Mo3WC4 (Cm)

This crystal was built from WB (Cmcm) by replacing B by C, then replacing 75% of the W by Mo in an ordered pattern.

How was it computed?
Our DFT code relaxed the cell in PBEsol, with our DFT code's soft PAW datasets, plane waves to 420 eV, Gaussian smearing of 0.1 eV. A copy was also relaxed with the hybrid HSE06 (our DFT code) and the machine-learned potential PET-OMat-S.

Computing times, on virtual CPUs of a shared AMD EPYC server
Method | k-points | One run
PBEsol (our DFT code) | 8×8×7 | 44 s on 1 CPU
r2SCAN (our DFT code) | 8×8×7 | 43 s on 1 CPU
HSE06 (our DFT code) | 7×7×6 | 54 s on 4 CPUs
RPA@r2SCAN (VASP) | n/a | not given
PET-OMat-S | n/a | under 1 s on 1 CPU
One run is the wall time to compute the 8-atom cell from scratch, at fixed geometry with those k-points, plus any analysis of its bands, orbitals and charges, which differs between methods. The RPA's time for a cell covers about twenty starts of its program, on the primitive cell and several k-meshes, which count as one run.

The formation energy's elemental references include diamond-cubic C. HSE06 tends to make a metal's bands too wide and its moments too large, so a GGA is often nearer to measurement. The density of states is a broadened average over interpolated bands, and can be 20% or more from the value at the Fermi level itself.

Where are the atoms?
Monoclinic, Cm (No. 8), with a = 6.023 Å, b = 5.946 Å, c = 5.085 Å, β = 107.6°
C 4b (0.311, 0.250, 0.740), 2a (0.939, 0, 0.261), 2a (0.440, 0, 0.267)
Mo 4b (0.197, 0.250, 0.291), 2a (0.051, 0, 0.703)
W 2a (0.553, 0, 0.705)

What does the calculation predict?
Property | Method and value
Formation energy (eV/atom) | PBEsol gives 0.238, HSE06 gives 0.321, PET-OMat-S gives 0.238
Volume per atom (Å³) | PBEsol gives 10.84, HSE06 gives 10.98, PET-OMat-S gives 11.36
Bulk modulus (GPa) | PBEsol gives 217, HSE06 gives 207, PET-OMat-S gives 182
Density of states within 0.4 eV of E_F (states/eV per atom) | PBEsol gives 0.47, HSE06 gives 0.38
Shear modulus (GPa) | PBEsol gives 85, HSE06 gives 93, PET-OMat-S gives 99
Debye temperature from elasticity (K) | PBEsol gives 439, HSE06 gives 461, PET-OMat-S gives 475

It has no band gap in PBEsol, and the states at the Fermi level are mainly Mo d and C p. It has none in HSE06 either.

What is known of its stability?
At 0 K, PBEsol finds no imaginary vibration at the zone centre. In PBEsol it is unstable against its elements. The RPA's numerical error is about 5 meV per atom in a crystal with a clear gap and 15 in one without, or at times three times that, so it doesn't resolve smaller differences. Between two structures, the frozen 4f shell of W can add up to 5 meV per atom for each 1% by which their volumes differ. In RPA@r2SCAN (VASP), at the PBEsol geometry and so with some strain energy, this crystal's formation energy from the elements is 0.288 eV/atom, and its energy of mixing from WC and MoC in the Cmcm structure is 2.8 meV/atom.